Relaxed structures: PbTa5C3Ge3

In PbTa5C3Ge3, every Pb atom was replaced by Zr or Hf. Each began in the structure of PbTa5C3Ge3, and the atoms and the lattice relaxed within its symmetry.

PbTa5C3Ge3 (P3m1), unstable to distortion according to a learned potential, relaxed in r2SCAN (VASP):
{"group": "P3m1", "cell": {"a": 3.256, "c": 23.848}, "sites": [["C", "1a", 0, 0, 0.8749], ["C", "1c", "2/3", "1/3", 0.3122], ["C", "1c", "2/3", "1/3", 0.9969], ["Ge", "1a", 0, 0, 0.1696], ["Ge", "1a", 0, 0, 0.4869], ["Ge", "1c", "2/3", "1/3", 0.7311], ["Pb", "1a", 0, 0, 0.6128], ["Ta", "1a", 0, 0, 0.2812], ["Ta", "1a", 0, 0, 0.964], ["Ta", "1c", "2/3", "1/3", 0.0819], ["Ta", "1c", "2/3", "1/3", 0.3969], ["Ta", "1c", "2/3", "1/3", 0.8415]]}

ZrTa5C3Ge3 (P3m1), unstable to distortion according to a learned potential, relaxed in PBEsol (VASP):
{"group": "P3m1", "cell": {"a": 3.185, "c": 23.109}, "sites": [["C", "1a", 0, 0, 0.8653], ["C", "1c", "2/3", "1/3", 0.322], ["C", "1c", "2/3", "1/3", 0.9943], ["Ge", "1a", 0, 0, 0.1724], ["Ge", "1a", 0, 0, 0.5019], ["Ge", "1c", "2/3", "1/3", 0.7152], ["Ta", "1a", 0, 0, 0.2858], ["Ta", "1a", 0, 0, 0.9555], ["Ta", "1c", "2/3", "1/3", 0.081], ["Ta", "1c", "2/3", "1/3", 0.4088], ["Ta", "1c", "2/3", "1/3", 0.8293], ["Zr", "1a", 0, 0, 0.6185]]}

HfTa5C3Ge3 (P3m1), unstable to distortion according to a learned potential, relaxed in PBEsol (VASP):
{"group": "P3m1", "cell": {"a": 3.181, "c": 23.07}, "sites": [["C", "1a", 0, 0, 0.8647], ["C", "1c", "2/3", "1/3", 0.3227], ["C", "1c", "2/3", "1/3", 0.9942], ["Ge", "1a", 0, 0, 0.1727], ["Ge", "1a", 0, 0, 0.5027], ["Ge", "1c", "2/3", "1/3", 0.7141], ["Hf", "1a", 0, 0, 0.6183], ["Ta", "1a", 0, 0, 0.2863], ["Ta", "1a", 0, 0, 0.9551], ["Ta", "1c", "2/3", "1/3", 0.081], ["Ta", "1c", "2/3", "1/3", 0.4097], ["Ta", "1c", "2/3", "1/3", 0.8285]]}
